Relaxed structures: Ti3Nb3Al10

One point defect at a time was put into Ti3Nb3Al10: Al vacancy (next to 6 Al, 2 Nb and 4 Ti); Ti-on-Al antisite (next to 8 Al and 4 Nb); Ti vacancy (next to 8 Al and 4 Ti). The perfect cell has 32 atoms. Its lattice was held, and the atoms relaxed.

A neutral Al vacancy (next to 6 Al, 2 Nb and 4 Ti) in Ti3Nb3Al10 (Cmmm), 32-atom cell, relaxed in r2SCAN:
{"group": "Amm2", "cell": {"a": 7.825, "b": 7.832, "c": 16.645}, "sites": [["Al", "2a", 0, 0, 0.3752], ["Al", "2a", 0, 0, 0.6249], ["Al", "2a", 0, 0, 0.8784], ["Al", "2b", 0.5, 0, 0.1241], ["Al", "2b", 0.5, 0, 0.3761], ["Al", "2b", 0.5, 0, 0.6242], ["Al", "2b", 0.5, 0, 0.8773], ["Al", "4d", 0, 0.2447, 0.2463], ["Al", "4e", 0.5, 0.2489, 0.7487], ["Al", "8f", 0.247, 0.2437, 0.1245], ["Al", "8f", 0.2486, 0.2483, 0.8771], ["Nb", "4c", 0.2486, 0, 0.4979], ["Nb", "4c", 0.249, 0, 0.7524], ["Nb", "4c", 0.2535, 0, 0.2532], ["Ti", "4c", 0.2532, 0, 0.9955], ["Ti", "4d", 0, 0.248, 0.0006], ["Ti", "4e", 0.5, 0.2499, 0.5008]]}

A neutral Al vacancy (next to 6 Al, 2 Nb and 4 Ti) in Ti3Nb3Al10 (Cmmm), 32-atom cell, relaxed in PBEsol:
{"group": "Amm2", "cell": {"a": 7.79, "b": 7.794, "c": 16.607}, "sites": [["Al", "2a", 0, 0, 0.3761], ["Al", "2a", 0, 0, 0.6241], ["Al", "2a", 0, 0, 0.8784], ["Al", "2b", 0.5, 0, 0.1237], ["Al", "2b", 0.5, 0, 0.377], ["Al", "2b", 0.5, 0, 0.6238], ["Al", "2b", 0.5, 0, 0.8776], ["Al", "4d", 0, 0.2437, 0.246], ["Al", "4e", 0.5, 0.2486, 0.7483], ["Al", "8f", 0.2447, 0.2416, 0.1239], ["Al", "8f", 0.2488, 0.2485, 0.8775], ["Nb", "4c", 0.2486, 0, 0.7524], ["Nb", "4c", 0.2488, 0, 0.4983], ["Nb", "4c", 0.2542, 0, 0.2538], ["Ti", "4c", 0.2523, 0, 0.9952], ["Ti", "4d", 0, 0.2481, 0.0003], ["Ti", "4e", 0.5, 0.2498, 0.0012]]}

A neutral Ti-on-Al antisite (next to 8 Al and 4 Nb) in Ti3Nb3Al10 (Cmmm), 32-atom cell, relaxed in r2SCAN:
{"group": "P2/m", "cell": {"a": 7.832, "b": 7.825, "c": 9.198, "beta": 115.2}, "sites": [["Al", "1c", 0, 0, 0.5], ["Al", "1f", 0, 0.5, 0.5], ["Al", "1h", 0.5, 0.5, 0.5], ["Al", "2m", 0.1242, 0, 0.2486], ["Al", "2m", 0.3759, 0, 0.7503], ["Al", "2n", 0.1224, 0.5, 0.2456], ["Al", "2n", 0.3764, 0.5, 0.7537], ["Al", "4o", 0.1249, 0.25, 0.7549], ["Al", "4o", 0.3727, 0.2496, 0.2496], ["Nb", "2j", 0.5, 0.2505, 0], ["Nb", "4o", 0.2457, 0.2545, 0.5017], ["Ti", "1g", 0.5, 0, 0.5], ["Ti", "2i", 0, 0.2511, 0], ["Ti", "2m", 0.2496, 0, 0.0025], ["Ti", "2n", 0.2502, 0.5, 0.0029]]}

A neutral Ti-on-Al antisite (next to 8 Al and 4 Nb) in Ti3Nb3Al10 (Cmmm), 32-atom cell, relaxed in PBEsol:
{"group": "P2/m", "cell": {"a": 7.794, "b": 7.79, "c": 9.172, "beta": 115.14}, "sites": [["Al", "1c", 0, 0, 0.5], ["Al", "1f", 0, 0.5, 0.5], ["Al", "1h", 0.5, 0.5, 0.5], ["Al", "2m", 0.1243, 0, 0.248], ["Al", "2m", 0.3766, 0, 0.7508], ["Al", "2n", 0.1223, 0.5, 0.2448], ["Al", "2n", 0.3769, 0.5, 0.7543], ["Al", "4o", 0.1257, 0.2498, 0.7555], ["Al", "4o", 0.3728, 0.2491, 0.249], ["Nb", "2j", 0.5, 0.25, 0], ["Nb", "4o", 0.2458, 0.254, 0.5009], ["Ti", "1g", 0.5, 0, 0.5], ["Ti", "2i", 0, 0.251, 0], ["Ti", "2m", 0.2496, 0, 0.002], ["Ti", "2n", 0.2504, 0.5, 0.0026]]}

A neutral Ti vacancy (next to 8 Al and 4 Ti) in Ti3Nb3Al10 (Cmmm), 32-atom cell, relaxed in r2SCAN:
{"group": "Cmmm", "cell": {"a": 7.832, "b": 16.645, "c": 7.825}, "sites": [["Al", "8m", 0.25, 0.25, 0.2507], ["Al", "8n", 0, 0.1229, 0.2521], ["Al", "8n", 0, 0.377, 0.2513], ["Al", "8p", 0.2457, 0.1231, 0], ["Al", "8q", 0.2435, 0.1228, 0.5], ["Nb", "2b", 0, 0.5, 0], ["Nb", "2c", 0, 0.5, 0.5], ["Nb", "4i", 0, 0.2526, 0], ["Nb", "4j", 0, 0.2514, 0.5], ["Ti", "2a", 0, 0, 0], ["Ti", "8o", 0.2449, 0, 0.2547]]}

A neutral Ti vacancy (next to 8 Al and 4 Ti) in Ti3Nb3Al10 (Cmmm), 32-atom cell, relaxed in PBEsol:
{"group": "Cmmm", "cell": {"a": 7.794, "b": 16.607, "c": 7.79}, "sites": [["Al", "8m", 0.25, 0.25, 0.2508], ["Al", "8n", 0, 0.1221, 0.2524], ["Al", "8n", 0, 0.3775, 0.2514], ["Al", "8p", 0.2458, 0.1227, 0], ["Al", "8q", 0.2431, 0.1219, 0.5], ["Nb", "2b", 0, 0.5, 0], ["Nb", "2c", 0, 0.5, 0.5], ["Nb", "4i", 0, 0.2526, 0], ["Nb", "4j", 0, 0.251, 0.5], ["Ti", "2a", 0, 0, 0], ["Ti", "8o", 0.2453, 0, 0.2542]]}
